Relaxed structures: Ta5Si3

In Ta5Si3, one Si atom in 12 (10-fold site) was replaced by Al or In. All runs used one cell of 32 atoms, in which the atoms and the lattice relaxed.

Ta5Si3 (Fmmm), relaxed in r2SCAN:
{"group": "Fmmm", "cell": {"a": 9.231, "b": 9.233, "c": 11.857}, "sites": [["Si", "8f", 0.25, 0.25, 0.25], ["Si", "8g", 0.1296, 0, 0], ["Si", "8h", 0, 0.1296, 0.5], ["Ta", "8e", 0.25, 0.25, 0], ["Ta", "16m", 0, 0.165, 0.1498], ["Ta", "16n", 0.165, 0, 0.3501]]}

Ta5Si3 (Fmmm), relaxed in HSE06:
{"group": "Fmmm", "cell": {"a": 9.219, "b": 9.222, "c": 11.857}, "sites": [["Si", "8f", 0.25, 0.25, 0.25], ["Si", "8g", 0.1299, 0, 0], ["Si", "8h", 0, 0.1298, 0.5], ["Ta", "8e", 0.25, 0.25, 0], ["Ta", "16m", 0, 0.1649, 0.1498], ["Ta", "16n", 0.1649, 0, 0.3501]]}

Al substituting for Si (10-fold site) in Ta5Si3 (Fmmm), 1 in 12, relaxed in r2SCAN:
{"group": "C222", "cell": {"a": 9.253, "b": 11.876, "c": 9.255}, "sites": [["Al", "2a", 0, 0, 0], ["Si", "2b", 0, 0.5, 0], ["Si", "2c", 0, 0.5, 0.5], ["Si", "2d", 0, 0, 0.5], ["Si", "4k", 0.25, 0.25, 0.1208], ["Si", "4k", 0.25, 0.25, 0.3798], ["Si", "8l", 0.1205, 0.2494, 0.7499], ["Ta", "4g", 0, 0.2507, 0], ["Ta", "4h", 0, 0.2502, 0.5], ["Ta", "8l", 0.0846, 0.3998, 0.2505], ["Ta", "8l", 0.0855, 0.1008, 0.2531], ["Ta", "8l", 0.2469, 0.3991, 0.9147], ["Ta", "8l", 0.2495, 0.3998, 0.5846]]}

Al substituting for Si (10-fold site) in Ta5Si3 (Fmmm), 1 in 12, relaxed in PBEsol:
{"group": "C222", "cell": {"a": 9.219, "b": 11.83, "c": 9.22}, "sites": [["Al", "2a", 0, 0, 0], ["Si", "2b", 0, 0.5, 0], ["Si", "2c", 0, 0.5, 0.5], ["Si", "2d", 0, 0, 0.5], ["Si", "4k", 0.25, 0.25, 0.1202], ["Si", "4k", 0.25, 0.25, 0.3804], ["Si", "8l", 0.1199, 0.2493, 0.7499], ["Ta", "4g", 0, 0.2506, 0], ["Ta", "4h", 0, 0.2501, 0.5], ["Ta", "8l", 0.085, 0.4002, 0.2505], ["Ta", "8l", 0.086, 0.1003, 0.2532], ["Ta", "8l", 0.2468, 0.3995, 0.9142], ["Ta", "8l", 0.2495, 0.4002, 0.585]]}

Al substituting for Si (10-fold site) in Ta5Si3 (Fmmm), 1 in 12, relaxed in HSE06:
{"group": "C222", "cell": {"a": 9.24, "b": 11.878, "c": 9.243}, "sites": [["Al", "2a", 0, 0, 0], ["Si", "2b", 0, 0.5, 0], ["Si", "2c", 0, 0.5, 0.5], ["Si", "2d", 0, 0, 0.5], ["Si", "4k", 0.25, 0.25, 0.1206], ["Si", "4k", 0.25, 0.25, 0.38], ["Si", "8l", 0.1203, 0.2494, 0.7499], ["Ta", "4g", 0, 0.2509, 0], ["Ta", "4h", 0, 0.2502, 0.5], ["Ta", "8l", 0.0848, 0.3999, 0.2505], ["Ta", "8l", 0.0856, 0.1008, 0.253], ["Ta", "8l", 0.247, 0.3992, 0.9145], ["Ta", "8l", 0.2495, 0.3998, 0.5847]]}

In substituting for Si (10-fold site) in Ta5Si3 (Fmmm), 1 in 12, relaxed in r2SCAN:
{"group": "C222", "cell": {"a": 9.293, "b": 11.896, "c": 9.293}, "sites": [["In", "2a", 0, 0, 0], ["Si", "2b", 0, 0.5, 0], ["Si", "2c", 0, 0.5, 0.5], ["Si", "2d", 0, 0, 0.5], ["Si", "4k", 0.25, 0.25, 0.1215], ["Si", "4k", 0.25, 0.25, 0.3813], ["Si", "8l", 0.1201, 0.2482, 0.7494], ["Ta", "4g", 0, 0.2518, 0], ["Ta", "4h", 0, 0.2507, 0.5], ["Ta", "8l", 0.0848, 0.3999, 0.2511], ["Ta", "8l", 0.0869, 0.1022, 0.2595], ["Ta", "8l", 0.2402, 0.3976, 0.9136], ["Ta", "8l", 0.2485, 0.4, 0.585]]}

In substituting for Si (10-fold site) in Ta5Si3 (Fmmm), 1 in 12, relaxed in PBEsol:
{"group": "C222", "cell": {"a": 9.258, "b": 11.845, "c": 9.257}, "sites": [["In", "2a", 0, 0, 0], ["Si", "2b", 0, 0.5, 0], ["Si", "2c", 0, 0.5, 0.5], ["Si", "2d", 0, 0, 0.5], ["Si", "4k", 0.25, 0.25, 0.1209], ["Si", "4k", 0.25, 0.25, 0.382], ["Si", "8l", 0.1195, 0.2481, 0.7494], ["Ta", "4g", 0, 0.2514, 0], ["Ta", "4h", 0, 0.2506, 0.5], ["Ta", "8l", 0.0851, 0.4002, 0.251], ["Ta", "8l", 0.0876, 0.1016, 0.2595], ["Ta", "8l", 0.2402, 0.3981, 0.9131], ["Ta", "8l", 0.2486, 0.4004, 0.5855]]}

In substituting for Si (10-fold site) in Ta5Si3 (Fmmm), 1 in 12, relaxed in HSE06:
{"group": "C222", "cell": {"a": 9.28, "b": 11.898, "c": 9.282}, "sites": [["In", "2a", 0, 0, 0], ["Si", "2b", 0, 0.5, 0], ["Si", "2c", 0, 0.5, 0.5], ["Si", "2d", 0, 0, 0.5], ["Si", "4k", 0.25, 0.25, 0.1213], ["Si", "4k", 0.25, 0.25, 0.3815], ["Si", "8l", 0.1199, 0.2483, 0.7494], ["Ta", "4g", 0, 0.2519, 0], ["Ta", "4h", 0, 0.2507, 0.5], ["Ta", "8l", 0.085, 0.4, 0.2512], ["Ta", "8l", 0.0869, 0.1023, 0.2594], ["Ta", "8l", 0.2403, 0.3977, 0.9135], ["Ta", "8l", 0.2484, 0.4001, 0.5852]]}
